Relaxed structures: Ti4Cu2O

In Ti4Cu2O, one Cu atom in 8 was replaced by Co or Ni. All runs used one cell of 28 atoms, in which the atoms and the lattice relaxed.

Ti4Cu2O (Fd-3m), spin-polarized, relaxed in r2SCAN:
{"group": "Fd-3m", "origin": 2, "cell": {"a": 11.389}, "sites": [["Cu", "32e", 0.0412, 0.0412, 0.2088], ["O", "16d", 0, 0, 0.5], ["Ti", "16c", 0, 0, 0], ["Ti", "48f", 0.0582, 0.375, 0.875]]}

Ti4Cu2O (Fd-3m), spin-polarized, relaxed in HSE06:
{"group": "Fd-3m", "origin": 2, "cell": {"a": 11.39}, "sites": [["Cu", "32e", 0.0401, 0.0401, 0.2099], ["O", "16d", 0, 0, 0.5], ["Ti", "16c", 0, 0, 0], ["Ti", "48f", 0.059, 0.375, 0.875]]}

Co substituting for Cu in Ti4Cu2O (Fd-3m), 1 in 8, spin-polarized, relaxed in r2SCAN:
{"group": "R3m", "cell": {"a": 8.042, "c": 19.714}, "sites": [["Co", "3a", 0, 0, 0.1659], ["Cu", "3a", 0, 0, 0.583], ["Cu", "9b", 0.1084, 0.5542, 0.1388], ["Cu", "9b", 0.2211, 0.4422, 0.9453], ["O", "3a", 0, 0, 0.8747], ["O", "9b", 0, 0.5, 0.375], ["Ti", "3a", 0, 0, 0.3756], ["Ti", "9b", 0.0067, 0.5033, 0.8735], ["Ti", "9b", 0.0883, 0.5442, 0.4778], ["Ti", "9b", 0.0932, 0.5466, 0.7293], ["Ti", "9b", 0.2109, 0.4218, 0.355], ["Ti", "9b", 0.2112, 0.4223, 0.6056]]}

Co substituting for Cu in Ti4Cu2O (Fd-3m), 1 in 8, spin-polarized, relaxed in PBEsol:
{"group": "R3m", "cell": {"a": 7.987, "c": 19.503}, "sites": [["Co", "3a", 0, 0, 0.8429], ["Cu", "3a", 0, 0, 0.418], ["Cu", "9b", 0.1105, 0.2209, 0.7214], ["Cu", "9b", 0.222, 0.111, 0.5267], ["O", "3a", 0, 0, 0.1247], ["O", "9b", 0.1671, 0.3342, 0.9582], ["Ti", "3a", 0, 0, 0.6238], ["Ti", "9b", 0.0935, 0.5467, 0.7263], ["Ti", "9b", 0.0935, 0.5468, 0.9765], ["Ti", "9b", 0.1707, 0.3414, 0.4596], ["Ti", "9b", 0.2125, 0.4249, 0.6054], ["Ti", "9b", 0.213, 0.4259, 0.8562]]}

Co substituting for Cu in Ti4Cu2O (Fd-3m), 1 in 8, spin-polarized, relaxed in HSE06:
{"group": "R3m", "cell": {"a": 8.042, "c": 19.746}, "sites": [["Co", "3a", 0, 0, 0.164], ["Cu", "3a", 0, 0, 0.5835], ["Cu", "9b", 0.1082, 0.5541, 0.1389], ["Cu", "9b", 0.221, 0.442, 0.9452], ["O", "3a", 0, 0, 0.8748], ["O", "9b", 0.1672, 0.3344, 0.7085], ["Ti", "3a", 0, 0, 0.3756], ["Ti", "9b", 0.0054, 0.5027, 0.8739], ["Ti", "9b", 0.0885, 0.5443, 0.4776], ["Ti", "9b", 0.0938, 0.5469, 0.7291], ["Ti", "9b", 0.2108, 0.4217, 0.3551], ["Ti", "9b", 0.2115, 0.4231, 0.6059]]}

Ni substituting for Cu in Ti4Cu2O (Fd-3m), 1 in 8, spin-polarized, relaxed in r2SCAN:
{"group": "R3m", "cell": {"a": 8.047, "c": 19.701}, "sites": [["Cu", "3a", 0, 0, 0.4167], ["Cu", "9b", 0.1084, 0.5542, 0.3882], ["Cu", "9b", 0.221, 0.4419, 0.1946], ["Ni", "3a", 0, 0, 0.8332], ["O", "3a", 0, 0, 0.125], ["O", "9b", 0.1668, 0.3336, 0.9583], ["Ti", "3a", 0, 0, 0.6247], ["Ti", "9b", 0.0887, 0.5443, 0.9781], ["Ti", "9b", 0.0887, 0.5444, 0.7278], ["Ti", "9b", 0.1693, 0.3386, 0.4597], ["Ti", "9b", 0.2112, 0.4223, 0.8555], ["Ti", "9b", 0.2122, 0.4244, 0.6046]]}

Ni substituting for Cu in Ti4Cu2O (Fd-3m), 1 in 8, spin-polarized, relaxed in PBEsol:
{"group": "R3m", "cell": {"a": 7.988, "c": 19.533}, "sites": [["Cu", "3a", 0, 0, 0.4178], ["Cu", "9b", 0.1108, 0.2216, 0.722], ["Cu", "9b", 0.222, 0.111, 0.5275], ["Ni", "3a", 0, 0, 0.8323], ["O", "3a", 0, 0, 0.1249], ["O", "9b", 0.1669, 0.3338, 0.9583], ["Ti", "3a", 0, 0, 0.6246], ["Ti", "9b", 0.0932, 0.5466, 0.9769], ["Ti", "9b", 0.0933, 0.5466, 0.7266], ["Ti", "9b", 0.169, 0.3379, 0.4597], ["Ti", "9b", 0.2132, 0.4264, 0.8565], ["Ti", "9b", 0.2134, 0.4269, 0.606]]}

Ni substituting for Cu in Ti4Cu2O (Fd-3m), 1 in 8, spin-polarized, relaxed in HSE06:
{"group": "R3m", "cell": {"a": 8.041, "c": 19.701}, "sites": [["Cu", "3a", 0, 0, 0.5836], ["Cu", "9b", 0.1074, 0.5537, 0.1386], ["Cu", "9b", 0.2202, 0.4405, 0.9454], ["Ni", "3a", 0, 0, 0.1654], ["O", "3a", 0, 0, 0.8749], ["O", "9b", 0.1667, 0.3335, 0.7084], ["Ti", "3a", 0, 0, 0.3753], ["Ti", "9b", 0.0064, 0.5032, 0.8734], ["Ti", "9b", 0.0889, 0.5444, 0.4779], ["Ti", "9b", 0.0915, 0.5457, 0.7291], ["Ti", "9b", 0.211, 0.422, 0.3551], ["Ti", "9b", 0.2111, 0.4223, 0.6056]]}
